Relaxed structures: RuCo3Ni2

Films of RuCo3Ni2 with (110) faces were cut to different thicknesses. Each has the bulk's composition, and bare surfaces. Indices refer to the conventional cell of the ordered crystal (Pmmm). The in-plane lattice was held at the bulk's, and all atoms relaxed.

The (110) surface of RuCo3Ni2 (Pmmm), 4.1 Å film, spin-polarized, relaxed in PBEsol (VASP):
12
Lattice="7.4479 0 0 0 4.3304 0 0 0 15.0326" pbc="T T F"
Ni 2.459 2.921 6.484
Ni 4.989 2.921 6.484
Co 1.209 0.756 6.578
Ru 3.724 0.754 6.552
Co 6.239 0.756 6.578
Co 0 2.946 6.568
Co 0 1.457 8.464
Ni 2.459 1.482 8.549
Ni 4.989 1.482 8.549
Co 1.209 3.647 8.455
Ru 3.724 3.649 8.481
Co 6.239 3.647 8.455

The (110) surface of RuCo3Ni2 (Pmmm), 6.1 Å film, spin-polarized, relaxed in PBEsol (VASP):
18
Lattice="7.4479 0 0 0 4.3304 0 0 0 17.0653" pbc="T T F"
Ru 3.724 0.741 6.505
Ni 2.462 2.909 6.514
Ni 4.986 2.909 6.514
Co 1.194 0.738 6.57
Co 6.254 0.738 6.57
Co 0 2.936 6.597
Co 0 1.492 8.533
Ni 2.437 1.492 8.533
Ni 5.011 1.492 8.533
Co 1.201 3.657 8.533
Ru 3.724 3.657 8.533
Co 6.247 3.657 8.533
Co 0 0.047 10.468
Co 1.194 2.246 10.495
Co 6.254 2.246 10.495
Ni 2.462 0.075 10.551
Ni 4.986 0.075 10.551
Ru 3.724 2.243 10.56

The (110) surface of RuCo3Ni2 (Pmmm), 8.1 Å film, spin-polarized, relaxed in PBEsol (VASP):
24
Lattice="7.4479 0 0 0 4.3304 0 0 0 19.0979" pbc="T T F"
Ru 3.724 0.775 6.492
Ni 2.449 2.921 6.493
Ni 4.999 2.921 6.493
Co 1.189 0.745 6.579
Co 6.259 0.745 6.579
Co 0 2.937 6.594
Co 0 1.493 8.55
Co 1.195 3.668 8.506
Ru 3.724 3.665 8.47
Co 6.253 3.668 8.506
Ni 2.447 1.505 8.553
Ni 5.001 1.505 8.553
Co 0 0.072 10.548
Ni 2.447 0.059 10.545
Ni 5.001 0.059 10.545
Co 1.195 2.227 10.591
Ru 3.724 2.23 10.627
Co 6.253 2.227 10.591
Co 1.189 0.82 12.519
Co 6.259 0.82 12.519
Co 0 2.958 12.504
Ru 3.724 0.789 12.606
Ni 2.449 2.974 12.605
Ni 4.999 2.974 12.605
